Crystal record: Ca3FeTa2O9 (C2)

The starting structure is that of Ba3CdTa2O9 (P-3m1), with Cd replaced by Fe, and Ba replaced by Ca.

VASP relaxed the atoms and the lattice in PBE+U, with PBE PAW potentials (O, Ca_pv, Fe_pv, Ta_pv), a 520 eV cutoff, Gaussian smearing of 0.05 eV, U = 5.3 eV on Fe d and 5×5×3 k-points along the computed cell's own vectors. r2SCAN was run once at that geometry, with no U, from the same starting spins. The spins are collinear and spin–orbit coupling is left out, so no moment has an orbital part. An atom's moment is the part within a sphere round it, so the atoms' moments needn't add up to the cell's. In a test, such moments on V to Ni lay typically 0.2 to 0.4 μB from measured ordered moments.

Computing times, on virtual CPUs of a shared Intel Xeon server
Method | k-points | Work | Runs | Total CPU time
PBE+U (VASP) | 5×5×3 | 1 cell of 15 atoms, relaxed | 43 | 15 h
r2SCAN (VASP) | 5×5×3 | 1 cell of 15 atoms, fixed geometry | 1 | 41 min
A total includes any relaxation, mostly from another method's geometry, and further runs for band edges, spin states, other properties or references, whose cells and meshes can differ.

The PBE+U formation energy is against the pure elements, each relaxed by the same method but with no U on Fe. It includes the fitted corrections of Wang et al. (2021) that the Materials Project uses: −0.687 eV for each O and −2.256 eV for each Fe. In a test on known compounds, such values lay typically 0.05 eV per atom from measured enthalpies, and over 0.18 in one case of ten. It doesn't show whether the crystal is stable against other compounds.

The crystal is monoclinic (C2). Its 15-atom cell in JSON:
{"lattice_angstrom": [[5.6642, 0.0, 0.0], [-2.8321, 4.718, 0.1032], [0.0, 0.1468, 7.0258]], "species": ["O", "O", "O", "O", "O", "O", "O", "O", "O", "Ca", "Ca", "Ca", "Fe", "Ta", "Ta"], "fractional": [[0.4096, 0.2869, 0.6249], [0.9524, 0.7222, 0.7273], [0.2287, 0.2748, 0.2685], [0.9369, 0.4277, 0.0433], [0.1211, 0.7101, 0.371], [0.6605, 0.8524, 0.3078], [0.8066, 0.1446, 0.6881], [0.4052, 0.9985, 0.9979], [0.5077, 0.5693, 0.9525], [0.6542, 0.3127, 0.3314], [0.976, 0.9985, 0.9979], [0.34, 0.6843, 0.6644], [0.0131, 0.9985, 0.4979], [0.315, 0.6456, 0.1723], [0.6678, 0.3514, 0.8235]]}

Spin moments in μB, in the same order of atoms:
PBE+U: 0.02 0.02 0.02 0.00 0.02 0.02 0.02 0.00 0.00 0.00 0.00 0.00 3.73 0.02 0.02
r2SCAN: 0.03 0.05 0.05 0.00 0.03 0.03 0.03 0.00 0.00 0.00 0.00 0.00 3.64 0.02 0.02

Property | Method and value
Net spin moment of the 15-atom cell | PBE+U gives 4.00 μB, r2SCAN gives 4.00 μB
Formation energy | PBE+U gives −3.198 eV/atom
Volume | PBE+U gives 12.51 Å³ per atom

In PBE+U the state given has parallel spins, and a gap at the computed k-points. Its spins started with sizes of 5 μB on Fe. The crystal was relaxed from a start with parallel spins. No other order was tried, so the true one is left open. While the symmetry was kept, the lowest of these states had partly filled d levels and no gap. So it was relaxed again with no symmetry, which lets the d orbitals fill otherwise. That lowered it by 126 meV per atom, and gave the structure and values here. The orders weren't compared again. Any distortions of under 0.02 Å were then averaged out. The crystal started in the space group P-3m1 and ended in C2. That change may belong to this one state at 0 K, and need not be seen in a sample.